Relaxed structures: CuZn2As2O8

In CuZn2As2O8, every Zn atom was replaced by Mg, Mn or Cd. Each began in the structure of CuZn2As2O8, and the atoms and the lattice relaxed within its symmetry.

CuMn2As2O8 (P-1), held on the lattice of CuZn2As2O8, spin-polarized, relaxed in r2SCAN:
{"group": "P-1", "cell": {"a": 5.072, "b": 5.303, "c": 6.69, "alpha": 69.7, "beta": 86.91, "gamma": 67.95}, "sites": [["As", "2i", 0.3697, 0.3682, 0.7779], ["Cu", "1a", 0, 0, 0], ["Mn", "2i", 0.2617, 0.2266, 0.316], ["O", "2i", 0.1567, 0.7159, 0.6611], ["O", "2i", 0.2323, 0.2132, 0.0043], ["O", "2i", 0.3048, 0.6384, 0.1619], ["O", "2i", 0.3966, 0.1742, 0.6196]]}

CuMn2As2O8 (P-1), held on the lattice of CuZn2As2O8, spin-polarized, relaxed in PBEsol:
{"group": "P-1", "cell": {"a": 5.077, "b": 5.308, "c": 6.726, "alpha": 69.6, "beta": 87.01, "gamma": 67.69}, "sites": [["As", "2i", 0.3641, 0.3633, 0.7765], ["Cu", "1a", 0, 0, 0], ["Mn", "2i", 0.2753, 0.2347, 0.3071], ["O", "2i", 0.132, 0.7064, 0.6527], ["O", "2i", 0.2377, 0.209, 0.013], ["O", "2i", 0.3117, 0.6276, 0.1725], ["O", "2i", 0.3959, 0.1621, 0.6179]]}
